Relaxed structures: Mn3Ga

In Mn3Ga, one Ga atom in 8 was replaced by In, Hg or Pb. All runs used one cell of 32 atoms, in which the atoms and the lattice relaxed.

In substituting for Ga in Mn3Ga (P21/m), 1 in 8, spin-polarized, relaxed in PBEsol (doubtful):
32
Lattice="-2.4344 -4.4605 -4.1583 2.4344 4.4605 -4.1583 7.7351 -4.7119 4.1583" pbc="T T T"
Mn 1.335 -0.698 -7.264
Ga 2.479 -1.633 -5.198
Mn -0.045 -1.503 -5.198
Mn 1.238 0.64 -5.198
Mn 7.81 -3.29 -3.186
Mn 6.351 -0.78 -3.186
Mn 6.554 -5.4 -3.076
Mn 1.416 -5.283 -3.118
Mn 3.917 -5.24 -3.052
Mn 2.706 -3.093 -3.125
Ga 5.263 -3.077 -3.114
Ga 0.178 -2.954 -3.101
Mn 3.851 -0.823 -3.119
Mn 1.335 -0.698 -3.132
Mn 5.141 1.367 -3.113
Ga 2.612 1.507 -3.137
Ga 5.118 -6.225 -1.04
Mn 2.568 -6.082 -1.04
Mn 6.396 -4.093 -1.04
Mn 1.354 -3.905 -1.04
Mn 3.866 -3.874 -1.04
In 7.55 -1.764 -1.04
Ga 2.473 -1.627 -1.04
Mn 4.948 -1.594 -1.04
Mn 0.005 -1.438 -1.04
Mn 3.756 0.571 -1.04
Mn 6.277 0.629 -1.04
Mn 1.254 0.712 -1.04
Mn 6.554 -5.4 0.996
Ga 5.263 -3.077 1.035
Mn 7.81 -3.29 1.107
Mn 6.429 -3.979 3.119

Pb substituting for Ga in Mn3Ga (P21/m), 1 in 8, spin-polarized, relaxed in PBEsol (doubtful):
32
Lattice="-2.572 -4.3797 -4.1697 2.572 4.3797 -4.1697 7.9208 -4.4973 4.1697" pbc="T T T"
Mn 1.328 -0.821 -7.3
Mn 0.035 -1.465 -5.212
Ga 2.648 -1.437 -5.212
Mn 1.251 0.618 -5.212
Mn 7.924 -3.179 -3.214
Mn 6.501 -0.746 -3.22
Ga 2.606 1.372 -3.15
Mn 1.454 -5.163 -3.138
Ga 0.034 -3.008 -3.104
Mn 2.643 -2.979 -3.129
Ga 5.305 -3.005 -3.128
Mn 1.328 -0.821 -3.124
Mn 4.026 -0.783 -3.116
Mn 5.215 1.4 -3.126
Mn 6.725 -5.207 -3.043
Mn 3.929 -5.126 -3.035
Mn 2.606 -5.866 -1.042
Ga 5.28 -5.933 -1.042
Mn 6.551 -3.811 -1.042
Mn 3.948 -3.713 -1.042
Mn 1.415 -3.643 -1.042
Mn 5.15 -1.464 -1.042
Pb 7.856 -1.543 -1.042
Mn 0.109 -1.392 -1.042
Ga 2.654 -1.44 -1.042
Mn 1.273 0.73 -1.042
Mn 6.452 0.746 -1.042
Mn 3.945 0.761 -1.042
Mn 6.725 -5.207 0.959
Ga 5.305 -3.005 1.043
Mn 7.924 -3.179 1.129
Mn 6.587 -3.649 3.127
